Relaxed structures: BaMnSn

In BaMnSn, every Ba atom was replaced by Sr or Cd. Each began in the structure of BaMnSn, and the atoms and the lattice relaxed within its symmetry.

BaMnSn (P4/nmm), spin-polarized, relaxed in r2SCAN+rVV10:
{"group": "P4/nmm", "origin": 2, "cell": {"a": 4.795, "c": 7.98}, "sites": [["Ba", "2c", 0.25, 0.25, 0.6746], ["Mn", "2a", 0.25, 0.75, 0], ["Sn", "2c", 0.25, 0.25, 0.1958]]}

BaMnSn (P4/nmm), spin-polarized, relaxed in rVV10:
{"group": "P4/nmm", "origin": 2, "cell": {"a": 4.798, "c": 7.969}, "sites": [["Ba", "2c", 0.25, 0.25, 0.6779], ["Mn", "2a", 0.25, 0.75, 0], ["Sn", "2c", 0.25, 0.25, 0.1913]]}

SrMnSn (P4/nmm), spin-polarized, relaxed in r2SCAN+rVV10:
{"group": "P4/nmm", "origin": 2, "cell": {"a": 4.653, "c": 7.65}, "sites": [["Mn", "2a", 0.25, 0.75, 0], ["Sn", "2c", 0.25, 0.25, 0.2115], ["Sr", "2c", 0.25, 0.25, 0.6742]]}

SrMnSn (P4/nmm), spin-polarized, relaxed in rVV10:
{"group": "P4/nmm", "origin": 2, "cell": {"a": 4.654, "c": 7.621}, "sites": [["Mn", "2a", 0.25, 0.75, 0], ["Sn", "2c", 0.25, 0.25, 0.2083], ["Sr", "2c", 0.25, 0.25, 0.6783]]}

CdMnSn (P4/nmm), spin-polarized, not the ground state, relaxed in rVV10:
{"group": "P4/nmm", "origin": 2, "cell": {"a": 4.407, "c": 6.597}, "sites": [["Cd", "2c", 0.25, 0.25, 0.7048], ["Mn", "2a", 0.25, 0.75, 0], ["Sn", "2c", 0.25, 0.25, 0.2616]]}

SrMnSn (P4/nmm), held on the lattice of BaMnSn, spin-polarized, relaxed in r2SCAN+rVV10:
{"group": "P4/nmm", "origin": 2, "cell": {"a": 4.795, "c": 7.975}, "sites": [["Mn", "2a", 0.25, 0.75, 0], ["Sn", "2c", 0.25, 0.25, 0.205], ["Sr", "2c", 0.25, 0.25, 0.6811]]}

SrMnSn (P4/nmm), held on the lattice of BaMnSn, spin-polarized, relaxed in rVV10:
{"group": "P4/nmm", "origin": 2, "cell": {"a": 4.796, "c": 7.971}, "sites": [["Mn", "2a", 0.25, 0.75, 0], ["Sn", "2c", 0.25, 0.25, 0.2007], ["Sr", "2c", 0.25, 0.25, 0.6869]]}
